Relaxed structures: Mg5S4Se

In Mg5S4Se, every Mg atom was replaced by Ca or Hg. Each began in the structure of Mg5S4Se, and the atoms and the lattice relaxed within its symmetry.

Mg5S4Se (I4/mmm), relaxed in r2SCAN (VASP):
{"group": "I4/mmm", "cell": {"a": 3.715, "c": 26.227}, "sites": [["Mg", "2a", 0, 0, 0], ["Mg", "4e", 0, 0, 0.2004], ["Mg", "4e", 0, 0, 0.3964], ["S", "4e", 0, 0, 0.1019], ["S", "4e", 0, 0, 0.2989], ["Se", "2b", 0, 0, 0.5]]}

Ca5S4Se (I4/mmm), relaxed in PBEsol (VASP):
{"group": "I4/mmm", "cell": {"a": 4.024, "c": 28.426}, "sites": [["Ca", "2a", 0, 0, 0], ["Ca", "4e", 0, 0, 0.2003], ["Ca", "4e", 0, 0, 0.3975], ["S", "4e", 0, 0, 0.1011], ["S", "4e", 0, 0, 0.2992], ["Se", "2b", 0, 0, 0.5]]}

Ca5S4Se (I4/mmm), relaxed in SG4 (VASP):
{"group": "I4/mmm", "cell": {"a": 4.022, "c": 28.412}, "sites": [["Ca", "2a", 0, 0, 0], ["Ca", "4e", 0, 0, 0.2002], ["Ca", "4e", 0, 0, 0.3975], ["S", "4e", 0, 0, 0.101], ["S", "4e", 0, 0, 0.2992], ["Se", "2b", 0, 0, 0.5]]}

Ca5S4Se (I4/mmm), relaxed in LDA (Quantum ESPRESSO):
{"group": "I4/mmm", "cell": {"a": 3.969, "c": 28.039}, "sites": [["Ca", "2a", 0, 0, 0], ["Ca", "4e", 0, 0, 0.2002], ["Ca", "4e", 0, 0, 0.3976], ["S", "4e", 0, 0, 0.101], ["S", "4e", 0, 0, 0.2992], ["Se", "2b", 0, 0, 0.5]]}

Hg5S4Se (I4/mmm), unstable to distortion according to a learned potential, relaxed in r2SCAN (VASP):
{"group": "I4/mmm", "cell": {"a": 3.937, "c": 28.017}, "sites": [["Hg", "2a", 0, 0, 0], ["Hg", "4e", 0, 0, 0.2005], ["Hg", "4e", 0, 0, 0.3963], ["S", "4e", 0, 0, 0.1036], ["S", "4e", 0, 0, 0.2981], ["Se", "2b", 0, 0, 0.5]]}

Hg5S4Se (I4/mmm), unstable to distortion according to a learned potential, relaxed in PBEsol (VASP):
{"group": "I4/mmm", "cell": {"a": 3.892, "c": 27.66}, "sites": [["Hg", "2a", 0, 0, 0], ["Hg", "4e", 0, 0, 0.2004], ["Hg", "4e", 0, 0, 0.3966], ["S", "4e", 0, 0, 0.1029], ["S", "4e", 0, 0, 0.2984], ["Se", "2b", 0, 0, 0.5]]}

Hg5S4Se (I4/mmm), unstable to distortion according to a learned potential, relaxed in LDA (Quantum ESPRESSO):
{"group": "I4/mmm", "cell": {"a": 3.846, "c": 27.38}, "sites": [["Hg", "2a", 0, 0, 0], ["Hg", "4e", 0, 0, 0.2005], ["Hg", "4e", 0, 0, 0.3967], ["S", "4e", 0, 0, 0.1028], ["S", "4e", 0, 0, 0.2985], ["Se", "2b", 0, 0, 0.5]]}
